Computed properties of W2Mo2CrN5 (P3m1)

The starting structure is that of MoN (P-6m2), with 1/5 of the Mo replaced by Cr and 2/5 of the Mo replaced by W in one ordered arrangement.

Method
Structure relaxed by r2SCAN in the program VASP. Relaxed separately: PBEsol (Quantum ESPRESSO), the machine-learned potential PET-OMat-S and GAM (VASP).

Computing times, on virtual CPUs of a shared Intel Xeon server
Method | k-points | One run
r2SCAN (VASP) | 14×14×3 | not given
r2SCAN (GPAW) | 14×14×3 | 4.8 min on 8 CPUs
PBEsol (Quantum ESPRESSO) | 14×14×3 | not given
GAM (VASP) | 14×14×3 | not given
TPSS (VASP) | 14×14×3 | not given
PET-OMat-S | n/a | under 1 s on 1 CPU
PBEsol+DMFT (w2dynamics) | 18×18×4 | not given
One run is the wall time to compute the 10-atom cell from scratch, at fixed geometry with those k-points, plus any analysis of its bands, orbitals and charges, which differs between methods. DMFT's k-points and times are for primitive cells, which can have fewer atoms, and one run covers its bands and all the iterations of its loop.

A machine-learned potential finds that this structure, once disturbed, distorts and gains at least 5 meV per atom. The properties listed below are for a state with no moment on Cr. GAM is a nonseparable gradient functional of the Minnesota family, made for molecules, including those with transition metals. The density of states is a broadened average over interpolated bands, and can be 20% or more from the value at the Fermi level itself. The k-mesh alone can make changes of about 3% in the density of states, so its trend here is hardly resolved.

Structure
The crystal is trigonal (P3m1). Its primitive cell in extended XYZ format, in Å:
10
Lattice="0 1.4208 -2.4609 0 1.4208 2.4609 14.0306 0 0" pbc="T T T"
N 1.359 1.421 -0.82
N 4.316 1.421 -0.82
N 7.135 1.421 -0.82
N 9.738 1.421 -0.82
N 12.532 1.421 -0.82
Cr 8.389 0 0
Mo 2.866 0 0
Mo 5.731 0 0
W 14.002 0 0
W 11.1 0 0

Properties
Property | Method and value
Formation energy (eV/atom) | r2SCAN gives −0.337, PBEsol gives −0.478, PET-OMat-S gives −0.368, GAM gives 0.423
Volume per atom (Å³) | r2SCAN gives 9.81, PBEsol gives 9.60, PET-OMat-S gives 9.98, GAM gives 9.89
Density of states at E_F (states/eV per atom) | r2SCAN gives 0.65, PBEsol gives 0.62, GAM gives 0.71

It has no band gap in r2SCAN, and the states at the Fermi level are mainly Cr d, Mo d and W d. Dynamical mean-field theory (PBEsol+DMFT in w2dynamics; U = 5.7 eV and J = 0.7 eV on Cr d; U = 3.7 eV and J = 0.53 eV on Mo d; a static U of 6 eV on N p) describes the paramagnet at 600 K. Such results depend on U and J, and some true Mott insulators stay metals. The paramagnet is a metal whose quasiparticles are damped, so its mass enhancement is rough. It has a mass enhancement of 2.1 and unscreened d moments of up to 1.8 μB.

Stability
At 0 K, PET-OMat-S finds it unstable, with imaginary vibration at the zone centre (down to 44i cm⁻¹).